Relaxed structures: YMoN3

In YMoN3, a fraction x of the Y atoms was replaced by La. Every composition used one cell of 10 atoms with 2 of these sites, and the atoms and the lattice relaxed.

YMoN3 (P21/m), relaxed in AM05 (VASP):
{"group": "P2_1/m", "cell": {"a": 5.527, "b": 3.631, "c": 8.0, "beta": 109.8}, "sites": [["Mo", "2e", 0.1584, 0.75, 0.6748], ["N", "2e", 0.0036, 0.25, 0.6096], ["N", "2e", 0.0751, 0.75, 0.8794], ["N", "2e", 0.4965, 0.75, 0.7339], ["Y", "2e", 0.2172, 0.75, 0.1827]]}

YMoN3 (P21/m), relaxed in LDA (CP2K):
{"group": "P2_1/m", "cell": {"a": 5.495, "b": 3.614, "c": 7.903, "beta": 109.61}, "sites": [["Mo", "2e", 0.1638, 0.75, 0.6747], ["N", "2e", 0.0073, 0.25, 0.6093], ["N", "2e", 0.0778, 0.75, 0.8811], ["N", "2e", 0.4942, 0.25, 0.2679], ["Y", "2e", 0.2163, 0.75, 0.1836]]}

LaYMo2N6 (Pm), relaxed in AM05 (VASP):
{"group": "Pm", "cell": {"a": 5.632, "b": 3.74, "c": 7.938, "beta": 108.63}, "sites": [["La", "1b", 0.2364, 0.5, 0.1794], ["Mo", "1a", 0.8533, 0, 0.3306], ["Mo", "1b", 0.1512, 0.5, 0.6705], ["N", "1a", 0.015, 0, 0.6108], ["N", "1a", 0.5261, 0, 0.2776], ["N", "1a", 0.9292, 0, 0.1209], ["N", "1b", 0.0391, 0.5, 0.8648], ["N", "1b", 0.4831, 0.5, 0.7419], ["N", "1b", 0.9929, 0.5, 0.391], ["Y", "1a", 0.7736, 0, 0.8125]]}

LaYMo2N6 (Pm), relaxed in LDA (CP2K):
{"group": "Pm", "cell": {"a": 5.592, "b": 3.727, "c": 7.848, "beta": 107.96}, "sites": [["La", "1b", 0.2382, 0.5, 0.1769], ["Mo", "1a", 0.85, 0, 0.3311], ["Mo", "1b", 0.1563, 0.5, 0.6698], ["N", "1a", 0.0213, 0, 0.61], ["N", "1a", 0.5201, 0, 0.2866], ["N", "1a", 0.923, 0, 0.1171], ["N", "1b", 0.0365, 0.5, 0.8636], ["N", "1b", 0.492, 0.5, 0.7435], ["N", "1b", 0.9911, 0.5, 0.3912], ["Y", "1a", 0.7715, 0, 0.8102]]}
